Relaxed structures: TlCrOsO6

Films of TlCrOsO6 with (11-20) faces were cut to different thicknesses. Each has the bulk's composition, and bare surfaces. The in-plane lattice was held at the bulk's, and all atoms relaxed.

The (11-20) surface of TlCrOsO6 (P312), 5.1 Å film, spin-polarized, relaxed in PBEsol:
18
Lattice="5.6226 0 0 0 8.8066 0 0 0 17.5356" pbc="T T F"
O 2.815 6.68 5.791
O 2.814 2.46 6.502
Os 2.813 7.381 7.309
O 1.637 0.053 7.484
O 3.988 0.053 7.486
Cr 2.813 1.463 7.714
Tl 5.621 4.119 7.978
O 1.636 6.508 8.526
O 3.987 6.508 8.528
O 1.635 2.105 9.007
O 3.987 2.105 9.01
Tl 0.002 8.523 9.558
Cr 2.81 5.867 9.822
O 1.634 4.457 10.05
O 3.985 4.457 10.052
Os 2.81 2.978 10.227
O 2.808 6.864 11.034
O 2.808 2.276 11.745

The (11-20) surface of TlCrOsO6 (P312), 7.6 Å film, spin-polarized, relaxed in PBEsol:
27
Lattice="5.6226 0 0 0 8.8066 0 0 0 20.0796" pbc="T T F"
O 2.768 6.438 6.051
O 2.756 2.322 6.171
O 1.616 0.032 7.416
O 3.942 0.036 7.385
Cr 2.779 1.464 7.478
Os 2.783 7.361 7.456
Tl 5.621 4.234 7.907
O 1.631 2.207 8.732
O 3.957 2.212 8.699
O 3.949 6.649 8.741
O 1.643 6.642 8.763
Os 2.811 2.939 10.04
O 3.975 4.439 10.028
Cr 2.811 5.905 10.04
Tl 0 8.763 10.04
O 1.647 4.439 10.052
O 3.991 2.207 11.348
O 1.673 6.649 11.339
O 3.979 6.642 11.316
O 1.666 2.212 11.381
Tl 0.001 4.234 12.173
Cr 2.844 1.464 12.601
Os 2.84 7.361 12.624
O 1.68 0.036 12.695
O 4.007 0.032 12.663
O 2.867 2.322 13.908
O 2.855 6.438 14.029

The (11-20) surface of TlCrOsO6 (P312), 10.2 Å film, spin-polarized, relaxed in PBEsol:
36
Lattice="5.6226 0 0 0 8.8066 0 0 0 22.6236" pbc="T T F"
O 2.923 2.318 6.173
O 3.113 6.255 6.394
O 3.96 0.021 7.309
O 1.641 8.79 7.419
Cr 2.816 1.45 7.466
Os 2.832 7.357 7.64
Tl 0.015 4.257 7.81
O 1.596 2.32 8.577
O 1.452 6.546 8.729
O 3.94 2.037 8.814
O 3.796 7.149 9.208
O 3.614 4.509 9.298
Tl 0.038 0.113 9.813
Os 2.748 2.906 10.03
Cr 2.633 5.865 9.984
O 1.599 4.271 10.503
O 1.99 1.537 11.045
O 1.665 7.158 11.223
O 3.958 2.755 11.401
O 3.632 5.94 11.579
O 4.023 8.674 12.121
Cr 2.99 1.461 12.639
Os 2.875 7.31 12.593
Tl 5.585 4.516 12.811
O 2.009 0.105 13.326
O 1.826 2.745 13.416
O 1.682 6.44 13.81
O 4.171 2.143 13.895
O 4.027 6.723 14.046
Tl 5.608 8.66 14.813
Os 2.791 2.953 14.984
O 3.982 4.386 15.204
Cr 2.806 5.853 15.158
O 1.663 4.425 15.314
O 2.509 1.852 16.23
O 2.7 6.721 16.451
